Computed properties of ZrTi3Pd12 (P-3m1)

This crystal was built from TiPd3 (P63/mmc) by replacing 25% of the Ti by Zr in an ordered pattern.

We optimised the atoms and lattice with plane-wave r2SCAN in our DFT code, keeping the symmetry. For comparison we relaxed it with the hybrid HSE06 (our DFT code) and PBEsol (our DFT code).

Computing times, on virtual CPUs of a shared AMD EPYC server
Method | k-points | One run
r2SCAN (our DFT code) | 7×7×4 | 92 s on 1 CPU
r2SCAN (VASP) | 7×7×4 | not given
PBEsol (our DFT code) | 7×7×4 | 61 s on 1 CPU
v2-sregTM (VASP) | 7×7×4 | not given
r2SCAN+SOC (our DFT code) | 7×7×4 | 72 s on 4 CPUs
HISS (our DFT code) | 7×7×4 | 46 s on 16 CPUs
HSE06 (our DFT code) | 7×7×4 | 44 s on 16 CPUs
One run is the wall time to compute the 16-atom cell from scratch, at fixed geometry with those k-points, plus any analysis of its bands, orbitals and charges, which differs between methods.

HSE06 tends to make a metal's bands too wide and its moments too large, so a GGA is often nearer to measurement. The density of states is a broadened average over interpolated bands, and can be 20% or more from the value at the Fermi level itself.

The crystal is trigonal (P-3m1). Its primitive cell in fractional coordinates:
a, b, c = 5.54, 5.54, 9.078 Å; α, β, γ = 90°, 90°, 120°
Zr 0 0 0
Ti 0 0 0.5
Ti 0.3333 0.6667 0.2512
Ti 0.6667 0.3333 0.7488
Pd 0.5 0 0
Pd 0.5 0.5 0.5
Pd 0 0.5 0
Pd 0.5 0 0.5
Pd 0.5 0.5 0
Pd 0 0.5 0.5
Pd 0.8322 0.6644 0.2535
Pd 0.1678 0.3356 0.7465
Pd 0.1678 0.8322 0.7465
Pd 0.8322 0.1678 0.2535
Pd 0.3356 0.1678 0.2535
Pd 0.6644 0.8322 0.7465

At 0 K, PBEsol finds no imaginary vibration at the zone centre. Its r2SCAN energy of mixing from TiPd3 and ZrPd3 in the P63/mmc structure is +8 meV/atom.

Property | Method and value
Formation energy (eV/atom) | r2SCAN gives −0.708, HSE06 gives −0.828, PBEsol gives −0.719
Volume per atom (Å³) | r2SCAN gives 15.08, HSE06 gives 15.00, PBEsol gives 14.77
Bulk modulus (GPa) | PBEsol gives 204
Density of states within 0.4 eV of E_F (states/eV per atom) | r2SCAN gives 0.44, HSE06 gives 0.26, PBEsol gives 0.47

It has no band gap in r2SCAN, and the states at the Fermi level are mainly Ti d and Pd d. It has none in HISS or HSE06 either. The force field EAM disagrees on the bulk modulus, giving 142 GPa.